BaNbBiO6 (P312)

This crystal was derived from BaVAsO6 (P312) by replacing As by Bi, then replacing V by Nb.

r2SCAN: meta-GGA DFT (our DFT code), gave the structure
HSE06: hybrid DFT (our DFT code), relaxed for itself
PBEsol: plane-wave DFT (our DFT code), relaxed for itself
r2SCAN0+SOC: hybrid DFT (our DFT code), relaxed for itself

Computing times, on virtual CPUs of a shared AMD EPYC server
Method | k-points | One run
r2SCAN (our DFT code) | 6×6×5 | 44 s on 1 CPU
PBEsol (our DFT code) | 6×6×5 | 24 s on 1 CPU
r2SCAN+D3(BJ)-ATM (our DFT code) | 6×6×5 | 29 s on 1 CPU
MS-PBEl (VASP) | 6×6×5 | not given
HSE06 (our DFT code) | 3×3×3 | 49 s on 1 CPU
r2SCAN0+SOC (our DFT code) | 3×3×3 | 5.5 min on 2 CPUs
One run is the wall time to compute the 9-atom cell from scratch, at fixed geometry with those k-points, plus any analysis of its bands, orbitals and charges, which differs between methods. Semilocal runs correct the energies, forces and stresses of HSE06 (our DFT code) and r2SCAN0+SOC (our DFT code) for a coarse k-mesh, and a single run's time leaves them out.

r2SCAN0 is a global hybrid on r2SCAN. r2SCAN0 typically makes a semiconductor's gap 0.7 eV too wide. The HSE06 k-mesh is coarse, which can put its gap about 0.05 eV off.

The crystal is trigonal (P312). Its primitive cell in POSCAR format:
BaNbBiO6
1.0
5.5207 0 0
-2.7603 4.781 0
0 0 5.6685
O Nb Bi Ba
6 1 1 1
Direct
0.3845 0.9863 0.7022
0.0137 0.3982 0.7022
0.6018 0.6155 0.7022
0.0137 0.6155 0.2978
0.6018 0.9863 0.2978
0.3845 0.3982 0.2978
0.3333 0.6667 0.5
0.6667 0.3333 0.5
0 0 0

Ba has 6 O at 2.74 Å; Nb has 6 O at 2.00 Å; Bi has 6 O at 2.10 Å.

At 0 K, r2SCAN finds no imaginary vibration at the zone centre, though the machine-learned potential PET-MAD-S 1.6+D3(BJ) finds a vibration that is very soft or unstable.

Band gap (eV): r2SCAN gives 1.83, HSE06 gives 2.89, PBEsol gives 1.38, r2SCAN0+SOC gives 4.05
Formation energy (eV/atom): r2SCAN gives −2.254, HSE06 gives −2.092, PBEsol gives −2.127
Volume per atom (Å³): r2SCAN gives 16.62, HSE06 gives 16.52, PBEsol gives 16.41, r2SCAN0+SOC gives 16.28
Mean static permittivity: r2SCAN gives 18.3, PBEsol gives 19.7
Bulk modulus (GPa): HSE06 gives 83, PBEsol gives 79
Harmonic-mean electron mass (m_e): r2SCAN gives 0.537, HSE06 gives 0.542, PBEsol gives 0.496

In r2SCAN the gap is nearly direct; the valence edge is mainly O p; the conduction edge is mainly O p, Bi s and Nb d.